Relaxed structures: AsS

In AsS at 3 GPa, every As atom was replaced by P, Sb or Bi. Each began in the structure of AsS, and the atoms and the lattice relaxed at 3 GPa within its symmetry.

AsS (C2/c), at 3 GPa, relaxed in r2SCAN+D3(BJ) (VASP):
{"group": "C2/c", "cell": {"a": 9.512, "b": 8.749, "c": 8.609, "beta": 103.52}, "sites": [["As", "8f", 0.0079, 0.2027, 0.9534], ["As", "8f", 0.1713, 0.4123, 0.878], ["S", "4e", 0, 0.0419, 0.75], ["S", "4e", 0, 0.4268, 0.25], ["S", "8f", 0.207, 0.3083, 0.655]]}

AsS (C2/c), at 3 GPa, relaxed in BEEF-vdW (VASP):
{"group": "C2/c", "cell": {"a": 9.822, "b": 8.671, "c": 9.006, "beta": 103.65}, "sites": [["As", "8f", 0.0131, 0.2055, 0.9486], ["As", "8f", 0.1709, 0.4206, 0.8689], ["S", "4e", 0, 0.0418, 0.75], ["S", "4e", 0, 0.4157, 0.25], ["S", "8f", 0.1989, 0.3143, 0.6497]]}

PS (C2/c), at 3 GPa, relaxed in r2SCAN+D3(BJ) (VASP):
{"group": "C2/c", "cell": {"a": 9.231, "b": 8.612, "c": 8.259, "beta": 103.63}, "sites": [["P", "8f", 0.0043, 0.1998, 0.944], ["P", "8f", 0.16, 0.3924, 0.8785], ["S", "4e", 0, 0.0412, 0.75], ["S", "4e", 0, 0.4483, 0.25], ["S", "8f", 0.2056, 0.297, 0.663]]}

PS (C2/c), at 3 GPa, relaxed in rev-vdW-DF2 (VASP):
{"group": "C2/c", "cell": {"a": 9.232, "b": 8.482, "c": 8.278, "beta": 103.82}, "sites": [["P", "8f", 0.0077, 0.2002, 0.9472], ["P", "8f", 0.1635, 0.398, 0.879], ["S", "4e", 0, 0.0375, 0.75], ["S", "4e", 0, 0.4389, 0.25], ["S", "8f", 0.2055, 0.3003, 0.6595]]}

PS (C2/c), at 3 GPa, relaxed in BEEF-vdW (VASP):
{"group": "C2/c", "cell": {"a": 9.491, "b": 8.674, "c": 8.519, "beta": 103.41}, "sites": [["P", "8f", 0.0047, 0.2012, 0.9396], ["P", "8f", 0.157, 0.394, 0.8739], ["S", "4e", 0, 0.0428, 0.75], ["S", "4e", 0, 0.4472, 0.25], ["S", "8f", 0.2007, 0.2984, 0.6629]]}

SbS (C2/c), at 3 GPa, relaxed in r2SCAN+D3(BJ) (VASP):
{"group": "C2/c", "cell": {"a": 11.471, "b": 8.08, "c": 9.606, "beta": 118.03}, "sites": [["S", "4e", 0, 0.0649, 0.75], ["S", "4e", 0, 0.3712, 0.25], ["S", "8f", 0.189, 0.3344, 0.6556], ["Sb", "8f", 0.0316, 0.2092, 0.9934], ["Sb", "8f", 0.1901, 0.4748, 0.9505]]}

SbS (C2/c), at 3 GPa, relaxed in rev-vdW-DF2 (VASP):
{"group": "C2/c", "cell": {"a": 11.654, "b": 8.043, "c": 9.504, "beta": 119.29}, "sites": [["S", "4e", 0, 0.0638, 0.75], ["S", "4e", 0, 0.3805, 0.25], ["S", "8f", 0.1914, 0.3232, 0.6629], ["Sb", "8f", 0.0348, 0.2082, 0.0075], ["Sb", "8f", 0.1985, 0.4721, 0.9649]]}

SbS (C2/c), at 3 GPa, relaxed in BEEF-vdW (VASP):
{"group": "C2/c", "cell": {"a": 11.829, "b": 8.255, "c": 9.727, "beta": 118.8}, "sites": [["S", "4e", 0, 0.0655, 0.75], ["S", "4e", 0, 0.37, 0.25], ["S", "8f", 0.1856, 0.3336, 0.6584], ["Sb", "8f", 0.0326, 0.2116, 0.9926], ["Sb", "8f", 0.1886, 0.4782, 0.9533]]}

BiS (C2/m), at 3 GPa, relaxed in r2SCAN+D3(BJ) (VASP):
{"group": "C2/m", "cell": {"a": 8.887, "b": 7.677, "c": 5.756, "beta": 106.1}, "sites": [["Bi", "4h", 0, 0.2679, 0.5], ["Bi", "4i", 0.2484, 0, 0.0621], ["S", "4g", 0, 0.2398, 0], ["S", "4i", 0.2225, 0, 0.5405]]}

BiS (C2/m), at 3 GPa, relaxed in rev-vdW-DF2 (VASP):
{"group": "C2/m", "cell": {"a": 8.931, "b": 7.625, "c": 5.81, "beta": 105.52}, "sites": [["Bi", "4h", 0, 0.2693, 0.5], ["Bi", "4i", 0.249, 0, 0.0506], ["S", "4g", 0, 0.2421, 0], ["S", "4i", 0.2254, 0, 0.5379]]}

BiS (C2/m), at 3 GPa, relaxed in BEEF-vdW (VASP):
{"group": "C2/m", "cell": {"a": 9.046, "b": 7.78, "c": 5.853, "beta": 105.41}, "sites": [["Bi", "4h", 0, 0.2681, 0.5], ["Bi", "4i", 0.2467, 0, 0.0604], ["S", "4g", 0, 0.2401, 0], ["S", "4i", 0.2215, 0, 0.5376]]}
